Relaxed structures: MgPt5P

In MgPt5P, every Pt atom was replaced by Rh, Ag or Au. Each began in the structure of MgPt5P, and the atoms and the lattice relaxed within its symmetry.

MgPt5P (P4/mmm), relaxed in r2SCAN (VASP):
{"group": "P4/mmm", "cell": {"a": 3.91, "c": 6.963}, "sites": [["Mg", "1a", 0, 0, 0], ["P", "1d", 0.5, 0.5, 0.5], ["Pt", "1c", 0.5, 0.5, 0], ["Pt", "4i", 0, 0.5, 0.2919]]}

MgPt5P (P4/mmm), relaxed in PBEsol (Quantum ESPRESSO):
{"group": "P4/mmm", "cell": {"a": 3.893, "c": 6.911}, "sites": [["Mg", "1a", 0, 0, 0], ["P", "1d", 0.5, 0.5, 0.5], ["Pt", "1c", 0.5, 0.5, 0], ["Pt", "4i", 0, 0.5, 0.2922]]}

MgPt5P (P4/mmm), relaxed in MS-B86bl (VASP):
{"group": "P4/mmm", "cell": {"a": 3.893, "c": 6.913}, "sites": [["Mg", "1a", 0, 0, 0], ["P", "1d", 0.5, 0.5, 0.5], ["Pt", "1c", 0.5, 0.5, 0], ["Pt", "4i", 0, 0.5, 0.2924]]}

MgRh5P (P4/mmm), relaxed in PBEsol (Quantum ESPRESSO):
{"group": "P4/mmm", "cell": {"a": 3.905, "c": 6.433}, "sites": [["Mg", "1a", 0, 0, 0], ["P", "1d", 0.5, 0.5, 0.5], ["Rh", "1c", 0.5, 0.5, 0], ["Rh", "4i", 0, 0.5, 0.2927]]}

MgRh5P (P4/mmm), relaxed in MS-B86bl (VASP):
{"group": "P4/mmm", "cell": {"a": 3.923, "c": 6.449}, "sites": [["Mg", "1a", 0, 0, 0], ["P", "1d", 0.5, 0.5, 0.5], ["Rh", "1c", 0.5, 0.5, 0], ["Rh", "4i", 0, 0.5, 0.2929]]}

MgAg5P (P4/mmm), relaxed in r2SCAN (VASP):
{"group": "P4/mmm", "cell": {"a": 4.247, "c": 6.986}, "sites": [["Ag", "1c", 0.5, 0.5, 0], ["Ag", "4i", 0, 0.5, 0.2831], ["Mg", "1a", 0, 0, 0], ["P", "1d", 0.5, 0.5, 0.5]]}

MgAg5P (P4/mmm), relaxed in MS-B86bl (VASP):
{"group": "P4/mmm", "cell": {"a": 4.244, "c": 6.957}, "sites": [["Ag", "1c", 0.5, 0.5, 0], ["Ag", "4i", 0, 0.5, 0.2852], ["Mg", "1a", 0, 0, 0], ["P", "1d", 0.5, 0.5, 0.5]]}

MgAu5P (P4/mmm), relaxed in MS-B86bl (VASP):
{"group": "P4/mmm", "cell": {"a": 4.155, "c": 7.065}, "sites": [["Au", "1c", 0.5, 0.5, 0], ["Au", "4i", 0, 0.5, 0.2815], ["Mg", "1a", 0, 0, 0], ["P", "1d", 0.5, 0.5, 0.5]]}

MgRh5P (P4/mmm), held on the lattice of MgPt5P, relaxed in r2SCAN (VASP):
{"group": "P4/mmm", "cell": {"a": 3.91, "c": 6.963}, "sites": [["Mg", "1a", 0, 0, 0], ["P", "1d", 0.5, 0.5, 0.5], ["Rh", "1c", 0.5, 0.5, 0], ["Rh", "4i", 0, 0.5, 0.2991]]}

MgRh5P (P4/mmm), held on the lattice of MgPt5P, relaxed in PBEsol (Quantum ESPRESSO):
{"group": "P4/mmm", "cell": {"a": 3.893, "c": 6.911}, "sites": [["Mg", "1a", 0, 0, 0], ["P", "1d", 0.5, 0.5, 0.5], ["Rh", "1c", 0.5, 0.5, 0], ["Rh", "4i", 0, 0.5, 0.2988]]}

MgRh5P (P4/mmm), held on the lattice of MgPt5P, relaxed in MS-B86bl (VASP):
{"group": "P4/mmm", "cell": {"a": 3.893, "c": 6.913}, "sites": [["Mg", "1a", 0, 0, 0], ["P", "1d", 0.5, 0.5, 0.5], ["Rh", "1c", 0.5, 0.5, 0], ["Rh", "4i", 0, 0.5, 0.2984]]}
